Relaxed structures: MnCo5Pt2

In MnCo5Pt2, every Pt atom was replaced by Ni or Pd. Each began in the structure of MnCo5Pt2, and the atoms and the lattice relaxed within its symmetry.

MnCo5Pt2 (I4/mmm), spin-polarized, relaxed in r2SCAN:
{"group": "I4/mmm", "cell": {"a": 5.225, "c": 7.384}, "sites": [["Co", "2a", 0, 0, 0], ["Co", "8f", 0.25, 0.25, 0.25], ["Mn", "2b", 0, 0, 0.5], ["Pt", "4c", 0, 0.5, 0]]}

MnCo5Pt2 (I4/mmm), spin-polarized, relaxed in r2SCAN+rVV10:
{"group": "I4/mmm", "cell": {"a": 5.206, "c": 7.355}, "sites": [["Co", "2a", 0, 0, 0], ["Co", "8f", 0.25, 0.25, 0.25], ["Mn", "2b", 0, 0, 0.5], ["Pt", "4c", 0, 0.5, 0]]}

MnCo5Pt2 (I4/mmm), spin-polarized, relaxed in HSE06:
{"group": "I4/mmm", "cell": {"a": 5.303, "c": 7.565}, "sites": [["Co", "2a", 0, 0, 0], ["Co", "8f", 0.25, 0.25, 0.25], ["Mn", "2b", 0, 0, 0.5], ["Pt", "4c", 0, 0.5, 0]]}

MnCo5Ni2 (I4/mmm), spin-polarized, relaxed in PBEsol:
{"group": "I4/mmm", "cell": {"a": 4.906, "c": 6.993}, "sites": [["Co", "2a", 0, 0, 0], ["Co", "8f", 0.25, 0.25, 0.25], ["Mn", "2b", 0, 0, 0.5], ["Ni", "4c", 0, 0.5, 0]]}

MnCo5Ni2 (I4/mmm), spin-polarized, relaxed in r2SCAN+rVV10:
{"group": "I4/mmm", "cell": {"a": 4.974, "c": 7.095}, "sites": [["Co", "2a", 0, 0, 0], ["Co", "8f", 0.25, 0.25, 0.25], ["Mn", "2b", 0, 0, 0.5], ["Ni", "4c", 0, 0.5, 0]]}

MnCo5Ni2 (I4/mmm), spin-polarized, relaxed in HSE06:
{"group": "I4/mmm", "cell": {"a": 5.108, "c": 7.232}, "sites": [["Co", "2a", 0, 0, 0], ["Co", "8f", 0.25, 0.25, 0.25], ["Mn", "2b", 0, 0, 0.5], ["Ni", "4c", 0, 0.5, 0]]}

MnCo5Pd2 (I4/mmm), spin-polarized, relaxed in PBEsol:
{"group": "I4/mmm", "cell": {"a": 5.1, "c": 7.294}, "sites": [["Co", "2a", 0, 0, 0], ["Co", "8f", 0.25, 0.25, 0.25], ["Mn", "2b", 0, 0, 0.5], ["Pd", "4c", 0, 0.5, 0]]}

MnCo5Pd2 (I4/mmm), spin-polarized, relaxed in r2SCAN+rVV10:
{"group": "I4/mmm", "cell": {"a": 5.174, "c": 7.358}, "sites": [["Co", "2a", 0, 0, 0], ["Co", "8f", 0.25, 0.25, 0.25], ["Mn", "2b", 0, 0, 0.5], ["Pd", "4c", 0, 0.5, 0]]}

MnCo5Pd2 (I4/mmm), spin-polarized, relaxed in HSE06:
{"group": "I4/mmm", "cell": {"a": 5.297, "c": 7.56}, "sites": [["Co", "2a", 0, 0, 0], ["Co", "8f", 0.25, 0.25, 0.25], ["Mn", "2b", 0, 0, 0.5], ["Pd", "4c", 0, 0.5, 0]]}

MnCo5Ni2 (I4/mmm), held on the lattice of MnCo5Pt2, spin-polarized, relaxed in r2SCAN:
{"group": "I4/mmm", "cell": {"a": 5.226, "c": 7.384}, "sites": [["Co", "2a", 0, 0, 0], ["Co", "8f", 0.25, 0.25, 0.25], ["Mn", "2b", 0, 0, 0.5], ["Ni", "4c", 0, 0.5, 0]]}

MnCo5Ni2 (I4/mmm), held on the lattice of MnCo5Pt2, spin-polarized, relaxed in PBEsol:
{"group": "I4/mmm", "cell": {"a": 5.113, "c": 7.273}, "sites": [["Co", "2a", 0, 0, 0], ["Co", "8f", 0.25, 0.25, 0.25], ["Mn", "2b", 0, 0, 0.5], ["Ni", "4c", 0, 0.5, 0]]}

MnCo5Ni2 (I4/mmm), held on the lattice of MnCo5Pt2, spin-polarized, relaxed in r2SCAN+rVV10:
{"group": "I4/mmm", "cell": {"a": 5.206, "c": 7.355}, "sites": [["Co", "2a", 0, 0, 0], ["Co", "8f", 0.25, 0.25, 0.25], ["Mn", "2b", 0, 0, 0.5], ["Ni", "4c", 0, 0.5, 0]]}

MnCo5Ni2 (I4/mmm), held on the lattice of MnCo5Pt2, spin-polarized, relaxed in HSE06:
{"group": "I4/mmm", "cell": {"a": 5.301, "c": 7.562}, "sites": [["Co", "2a", 0, 0, 0], ["Co", "8f", 0.25, 0.25, 0.25], ["Mn", "2b", 0, 0, 0.5], ["Ni", "4c", 0, 0.5, 0]]}
